Relaxed structures: Nb2WVS8

One point defect at a time was put into Nb2WVS8: Nb vacancy (site 2 of 2); V-on-Nb antisite (site 2 of 2). The perfect cell has 24 atoms. Its lattice was held, and the atoms relaxed.

Nb2WVS8 (Pmm2), relaxed in r2SCAN+D3(BJ):
{"group": "Pmm2", "cell": {"a": 3.25, "b": 12.156, "c": 5.645}, "sites": [["Nb", "1a", 0, 0, 0.3344], ["Nb", "1c", 0.5, 0, 0.8334], ["S", "2g", 0, 0.13, 0.667], ["S", "2g", 0, 0.3787, 0.3276], ["S", "2h", 0.5, 0.1296, 0.1668], ["S", "2h", 0.5, 0.3779, 0.8377], ["V", "1d", 0.5, 0.5, 0.1718], ["W", "1b", 0, 0.5, 0.6623]]}

A neutral Nb vacancy (site 2 of 2) in Nb2WVS8 (Pmm2), 24-atom cell, spin-polarized, relaxed in r2SCAN+D3(BJ) (doubtful: the cell, or its vacuum, may be too small for this result):
23
Lattice="-6.4991 0 0 3.2496 0 5.6453 0 12.1558 0" pbc="T T T"
Nb -1.628 0.046 0.907
S -4.878 4.57 0.917
S -1.628 4.561 0.921
S -1.628 7.524 0.902
S -4.878 7.554 0.926
S -3.366 1.359 1.714
S 0.11 1.359 1.714
W -3.255 6.055 1.904
W -0.001 6.055 1.904
S -2.669 10.345 2.115
S -0.587 10.345 2.115
Nb -3.144 0.13 3.76
Nb -0.112 0.13 3.76
S -3.253 4.581 3.788
S -0.003 4.581 3.788
S -3.253 7.538 3.794
S -0.003 7.538 3.794
S -1.628 1.842 4.432
S 1.621 1.649 4.641
S 1.621 10.688 4.569
V -1.628 6.06 4.669
V 1.621 6.05 4.662
S -1.628 10.912 5.048

A neutral Nb vacancy (site 2 of 2) in Nb2WVS8 (Pmm2), 24-atom cell, spin-polarized, relaxed in rVV10 (doubtful: the cell, or its vacuum, may be too small for this result):
23
Lattice="-6.5883 0 0 3.2942 0 5.7141 0 12.2498 0" pbc="T T T"
Nb -1.65 0.07 0.916
S -4.945 4.587 0.936
S -1.65 4.575 0.939
S -4.945 7.619 0.944
S -1.65 7.58 0.916
S -3.397 1.423 1.73
S 0.096 1.423 1.73
W -3.3 6.093 1.934
W -0.001 6.093 1.934
S -2.71 10.409 2.124
S -0.591 10.409 2.124
Nb -3.193 0.119 3.76
Nb -0.108 0.119 3.76
S -3.292 4.606 3.851
S -0.009 4.606 3.851
S -3.299 7.592 3.855
S -0.002 7.592 3.855
S -1.65 1.842 4.508
S 1.644 10.768 4.605
S 1.644 1.658 4.668
V 1.644 6.085 4.742
V -1.65 6.102 4.752
S -1.65 11.044 5.123

A neutral V-on-Nb antisite (site 2 of 2) in Nb2WVS8 (Pmm2), 24-atom cell, spin-polarized, relaxed in r2SCAN+D3(BJ):
{"group": "Amm2", "cell": {"a": 12.156, "b": 6.499, "c": 11.291}, "sites": [["Nb", "2a", 0, 0, 0.8333], ["Nb", "4d", 0, 0.2494, 0.0828], ["S", "4c", 0.1272, 0, 0.1704], ["S", "4c", 0.1303, 0, 0.6664], ["S", "4c", 0.3776, 0, 0.8319], ["S", "4c", 0.3777, 0, 0.3318], ["S", "8f", 0.1272, 0.244, 0.4145], ["S", "8f", 0.3779, 0.2499, 0.0859], ["V", "2a", 0, 0, 0.333], ["V", "2b", 0.5, 0, 0.1634], ["V", "2b", 0.5, 0, 0.6634], ["W", "4e", 0.5, 0.25, 0.4192]]}

A neutral V-on-Nb antisite (site 2 of 2) in Nb2WVS8 (Pmm2), 24-atom cell, spin-polarized, relaxed in rVV10:
{"group": "Amm2", "cell": {"a": 12.25, "b": 6.588, "c": 11.428}, "sites": [["Nb", "2a", 0, 0, 0.8338], ["Nb", "4d", 0, 0.2488, 0.0826], ["S", "4c", 0.1276, 0, 0.1709], ["S", "4c", 0.1301, 0, 0.6664], ["S", "4c", 0.3766, 0, 0.8314], ["S", "4c", 0.3767, 0, 0.3314], ["S", "8f", 0.1277, 0.2433, 0.4142], ["S", "8f", 0.3776, 0.2499, 0.0862], ["V", "2a", 0, 0, 0.3331], ["V", "2b", 0.5, 0, 0.1644], ["V", "2b", 0.5, 0, 0.6644], ["W", "4e", 0.5, 0.2499, 0.9187]]}
